Relaxed structures: Fe2CoNi2

In Fe2CoNi2, every Fe atom was replaced by Mn or Mo. Each began in the structure of Fe2CoNi2, and the atoms and the lattice relaxed within its symmetry.

Mo2CoNi2 (I4mm), held on the lattice of Fe2CoNi2, spin-polarized, relaxed in PBEsol (Quantum ESPRESSO):
{"group": "I4mm", "cell": {"a": 2.437, "c": 18.076}, "sites": [["Co", "2a", 0, 0, 0.2128], ["Mo", "2a", 0, 0, 0.6121], ["Mo", "2a", 0, 0, 0.9883], ["Ni", "2a", 0, 0, 0.3878], ["Ni", "2a", 0, 0, 0.799]]}
